Relaxed structures: Fe3Si2

Biaxial strain was applied to Fe3Si2 in the (0001) plane. Positive strain is tensile. The atoms and the rest of the lattice relaxed, so that the only stress is the imposed one.

Fe3Si2 (R-3m), spin-polarized, relaxed in r2SCAN (GPAW) (doubtful):
{"group": "R-3m", "cell": {"a": 4.901, "c": 18.522}, "sites": [["Fe", "18h", 0.0032, 0.5016, 0.106], ["Si", "6c", 0, 0, 0.1176], ["Si", "6c", 0, 0, 0.3327]]}

Fe3Si2 (R-3m), spin-polarized, relaxed in OFR2 (VASP):
{"group": "R-3m", "cell": {"a": 4.831, "c": 18.121}, "sites": [["Fe", "18h", 0.004, 0.502, 0.1059], ["Si", "6c", 0, 0, 0.1174], ["Si", "6c", 0, 0, 0.3328]]}

Fe3Si2 (R-3m), -0.75% biaxial strain in the (0001) plane, spin-polarized, relaxed in PBEsol (VASP):
{"group": "R-3m", "cell": {"a": 4.797, "c": 18.008}, "sites": [["Fe", "18h", 0.0035, 0.5018, 0.1061], ["Si", "6c", 0, 0, 0.1159], ["Si", "6c", 0, 0, 0.3329]]}

Fe3Si2 (R-3m), -0.75% biaxial strain in the (0001) plane, spin-polarized, relaxed in r2SCAN (GPAW) (doubtful):
{"group": "R-3m", "cell": {"a": 4.864, "c": 18.585}, "sites": [["Fe", "18h", 0.0031, 0.5016, 0.106], ["Si", "6c", 0, 0, 0.1178], ["Si", "6c", 0, 0, 0.3327]]}

Fe3Si2 (R-3m), -0.75% biaxial strain in the (0001) plane, spin-polarized, relaxed in OFR2 (VASP):
{"group": "R-3m", "cell": {"a": 4.794, "c": 18.209}, "sites": [["Fe", "18h", 0.0039, 0.5019, 0.1057], ["Si", "6c", 0, 0, 0.1177], ["Si", "6c", 0, 0, 0.3328]]}

Fe3Si2 (R-3m), -1.5% biaxial strain in the (0001) plane, spin-polarized, relaxed in PBEsol (VASP):
{"group": "R-3m", "cell": {"a": 4.761, "c": 18.095}, "sites": [["Fe", "18h", 0.0034, 0.5017, 0.1059], ["Si", "6c", 0, 0, 0.1162], ["Si", "6c", 0, 0, 0.3329]]}

Fe3Si2 (R-3m), -1.5% biaxial strain in the (0001) plane, spin-polarized, relaxed in r2SCAN (GPAW) (doubtful):
{"group": "R-3m", "cell": {"a": 4.827, "c": 18.648}, "sites": [["Fe", "18h", 0.003, 0.5015, 0.1058], ["Si", "6c", 0, 0, 0.1181], ["Si", "6c", 0, 0, 0.3327]]}

Fe3Si2 (R-3m), -1.5% biaxial strain in the (0001) plane, spin-polarized, relaxed in OFR2 (VASP):
{"group": "R-3m", "cell": {"a": 4.758, "c": 18.296}, "sites": [["Fe", "18h", 0.0037, 0.5019, 0.1055], ["Si", "6c", 0, 0, 0.118], ["Si", "6c", 0, 0, 0.3328]]}

Fe3Si2 (R-3m), -2.25% biaxial strain in the (0001) plane, spin-polarized, relaxed in PBEsol (VASP):
{"group": "R-3m", "cell": {"a": 4.725, "c": 18.186}, "sites": [["Fe", "18h", 0.0033, 0.5016, 0.1057], ["Si", "6c", 0, 0, 0.1166], ["Si", "6c", 0, 0, 0.3329]]}

Fe3Si2 (R-3m), -2.25% biaxial strain in the (0001) plane, spin-polarized, relaxed in r2SCAN (GPAW) (doubtful):
{"group": "R-3m", "cell": {"a": 4.791, "c": 18.711}, "sites": [["Fe", "18h", 0.003, 0.5015, 0.1056], ["Si", "6c", 0, 0, 0.1185], ["Si", "6c", 0, 0, 0.3328]]}

Fe3Si2 (R-3m), -2.25% biaxial strain in the (0001) plane, spin-polarized, relaxed in OFR2 (VASP):
{"group": "R-3m", "cell": {"a": 4.722, "c": 18.381}, "sites": [["Fe", "18h", 0.0036, 0.5018, 0.1053], ["Si", "6c", 0, 0, 0.1185], ["Si", "6c", 0, 0, 0.3328]]}

Fe3Si2 (R-3m), -2.25% biaxial strain in the (0001) plane, other dimensions held, spin-polarized, relaxed in PBEsol (VASP):
{"group": "R-3m", "cell": {"a": 4.725, "c": 17.924}, "sites": [["Fe", "18h", 0.0028, 0.5014, 0.1061], ["Si", "6c", 0, 0, 0.1148], ["Si", "6c", 0, 0, 0.333]]}

Fe3Si2 (R-3m), -2.25% biaxial strain in the (0001) plane, other dimensions held, spin-polarized, relaxed in r2SCAN (GPAW) (doubtful):
{"group": "R-3m", "cell": {"a": 4.791, "c": 18.526}, "sites": [["Fe", "18h", 0.003, 0.5015, 0.1058], ["Si", "6c", 0, 0, 0.1177], ["Si", "6c", 0, 0, 0.3328]]}

Fe3Si2 (R-3m), -2.25% biaxial strain in the (0001) plane, other dimensions held, spin-polarized, relaxed in OFR2 (VASP):
{"group": "R-3m", "cell": {"a": 4.722, "c": 18.122}, "sites": [["Fe", "18h", 0.0033, 0.5016, 0.1057], ["Si", "6c", 0, 0, 0.1169], ["Si", "6c", 0, 0, 0.3329]]}
